Relaxed structures: Hg3O2Cl2

Films of Hg3O2Cl2 were cut with (001) or (010) faces. Each has the bulk's composition, and bare surfaces. Indices refer to the conventional cell of the ordered crystal (P21/c). The in-plane lattice was held at the bulk's, and all atoms relaxed.

The (010) surface of Hg3O2Cl2 (P21/c), 10.6 Å film, relaxed in PBE (Quantum ESPRESSO) (doubtful: the cells may differ in a second way, such as a distortion that only some of them made, so their differences needn't come from the stated change):
21
Lattice="6.9831 0 0 -2.5692 5.9201 0 0 0 22.0869" pbc="T T F"
Cl 2.783 2.653 4.531
Hg 4.623 1.911 5.652
O 6.353 1.395 6.552
Cl 0.481 5.132 7.297
Hg 3.928 5.44 7.289
O 4.334 3.58 7.976
Hg -0.131 3.102 8.366
Hg 3.569 2.949 9.755
Cl -0.396 1.246 9.896
O 1.287 3.997 10.607
Hg 3.492 0 11.043
O 3.127 1.923 11.48
Cl 4.81 4.674 12.191
Hg 0.845 2.971 12.332
Hg 4.545 2.818 13.721
O 0.08 2.34 14.111
Hg 0.486 0.48 14.798
Cl 3.933 0.788 14.79
O -1.94 4.525 15.535
Hg -0.209 4.01 16.435
Cl 1.631 3.267 17.555
